Lu4ScCd5 (P4/mmm)

Lu4ScCd5 was modelled from La4ScIn5 (P4/mmm) by replacing La by Lu, then replacing In by Cd.

Method
VASP relaxed the cell in r2SCAN, with PBE PAW potentials (Sc_sv, Cd, Lu), a 500 eV cutoff, Gaussian smearing of 0.1 eV. A copy was also relaxed with PBEsol (VASP) and the machine-learned potential PET-OMat-S.

Computing times, on virtual CPUs of a shared Intel Xeon server
Method | k-points | One run
r2SCAN (VASP) | 10×10×2 | 3 min on 12 CPUs
PBEsol (VASP) | 10×10×2 | 2.3 min on 8 CPUs
MS-B86bl (VASP) | 10×10×2 | 5.4 min on 8 CPUs
PET-OMat-S | n/a | under 1 s on 1 CPU
One run is the wall time to compute the 10-atom cell from scratch, at fixed geometry with those k-points, plus any analysis of its bands, orbitals and charges, which differs between methods.

The cell's proportions changed by 28% as it relaxed. The density of states is a broadened average over interpolated bands, and can be 20% or more from the value at the Fermi level itself.

Structure
{"space_group": "P4/mmm (No. 123)", "abc_angstrom": [3.629, 3.629, 18.097], "angles": [90, 90, 90], "sites": [["Sc", "1a", 0, 0, 0], ["Cd", "1d", 0.5, 0.5, 0.5], ["Cd", "2h", 0.5, 0.5, 0.0924], ["Cd", "2h", 0.5, 0.5, 0.2967], ["Lu", "2g", 0, 0, 0.1951], ["Lu", "2g", 0, 0, 0.3983]]}

Properties
Property | Method and value
Formation energy (eV/atom) | r2SCAN gives −0.341, PBEsol gives −0.307, PET-OMat-S gives −0.302
Volume per atom (Å³) | r2SCAN gives 23.83, PBEsol gives 23.09, PET-OMat-S gives 24.25
Bulk modulus (GPa) | PET-OMat-S gives 61
Density of states at E_F (states/eV per atom) | r2SCAN gives 0.67, PBEsol gives 0.84

It has no band gap in r2SCAN, and the states at the Fermi level are mainly Lu d and Sc d.

Stability
At 0 K, PET-OMat-S finds no imaginary vibration in a supercell of 40 atoms.